Monoclinic In3SbS2Se4 from first principles

The starting structure is that of In2Se3 (C2/m), with 1/3 of the Se replaced by S and 1/4 of the In replaced by Sb in one ordered arrangement.

How was it computed?
VASP relaxed the cell in PBE+D3(BJ), with PBE PAW potentials (S, Se, In_d, Sb), a 450 eV cutoff, Gaussian smearing of 0.02 eV. That geometry also served for the hybrid HSE06 (VASP).

Computing times, on virtual CPUs of a shared server
Method | k-points | One run
PBE+D3(BJ) (VASP) | 8×8×2 | 5.2 min on 1 CPU
HSE06 (VASP) | 5×5×1 | 7.7 min on 8 CPUs
One run is the wall time to compute the 10-atom cell from scratch, at fixed geometry with those k-points, plus any analysis of its bands, orbitals and charges, which differs between methods.

The formation energy's elemental references include the S8 molecule.

What does the calculation predict?
Property | PBE+D3(BJ) | HSE06
Band gap (eV) | 0.44 | 0.95
Formation energy (eV/atom) | −0.482 | n/a
Volume per atom (Å³) | 25.11 | n/a

In PBE+D3(BJ) the gap is indirect; the valence edge is mainly Se p and S p; the conduction edge is mainly In s and Se p. The machine-learned potential PET-MAD-S 1.6+D3(BJ) disagrees on the formation energy, giving −0.621 eV/atom. mBJ in the program VASP has no result, as it failed a test of convergence.

What is known of its stability?
At 0 K, the machine-learned potential PET-MAD-S 1.6+D3(BJ) finds a vibration that is very soft or unstable.

Where are the atoms?
{"space_group": "Cm (No. 8)", "abc_angstrom": [6.907, 3.919, 18.556], "angles": [90, 90.42, 90], "sites": [["S", "2a", 0.9994, 0, 0.9957], ["S", "2a", 0.0719, 0, 0.4976], ["Se", "2a", 0.3205, 0, 0.8313], ["Se", "2a", 0.6426, 0, 0.6717], ["Se", "2a", 0.3402, 0, 0.3297], ["Se", "2a", 0.665, 0, 0.1751], ["In", "2a", 0.3141, 0, 0.6003], ["In", "2a", 0.6526, 0, 0.9047], ["In", "2a", 0.6653, 0, 0.4037], ["Sb", "2a", 0.3284, 0, 0.0903]]}